Relaxed structures: MgZnO2

Shear strain was applied to MgZnO2 between [11-20] and [1-100]. The strain is the decrease of the right angle between them, in hundredths of a radian. Indices refer to the conventional cell of the ordered crystal (R-3m). On the cubic axes of the simpler crystal in which Mg and Zn aren't told apart, [11-20] is of the type <110> and [1-100] is of the type <211>. Only the atoms relaxed in the strained cells.

MgZnO2 (R-3m), +1.2% shear strain between [11-20] and [1-100], relaxed in PBE (VASP):
{"group": "P-1", "cell": {"a": 3.022, "b": 3.037, "c": 10.062, "alpha": 81.38, "beta": 81.39, "gamma": 60.52}, "sites": [["Mg", "2i", 0.1255, 0.1261, 0.6234], ["O", "1a", 0, 0, 0], ["O", "1h", 0.5, 0.5, 0.5], ["O", "2i", 0.2479, 0.2481, 0.2565], ["Zn", "2i", 0.3757, 0.3766, 0.8726]]}

MgZnO2 (R-3m), +2.4% shear strain between [11-20] and [1-100], relaxed in PBE (VASP):
{"group": "P-1", "cell": {"a": 3.006, "b": 3.038, "c": 10.06, "alpha": 81.44, "beta": 81.47, "gamma": 61.03}, "sites": [["Mg", "2i", 0.1253, 0.1266, 0.6234], ["O", "1a", 0, 0, 0], ["O", "1h", 0.5, 0.5, 0.5], ["O", "2i", 0.248, 0.2484, 0.2565], ["Zn", "2i", 0.3755, 0.3774, 0.8726]]}

MgZnO2 (R-3m), +3.6% shear strain between [11-20] and [1-100], relaxed in PBE (VASP):
{"group": "P-1", "cell": {"a": 2.99, "b": 3.038, "c": 10.059, "alpha": 81.5, "beta": 81.54, "gamma": 61.56}, "sites": [["Mg", "2i", 0.1251, 0.1273, 0.6234], ["O", "1a", 0, 0, 0], ["O", "1h", 0.5, 0.5, 0.5], ["O", "2i", 0.2483, 0.2486, 0.2565], ["Zn", "2i", 0.3753, 0.3783, 0.8726]]}
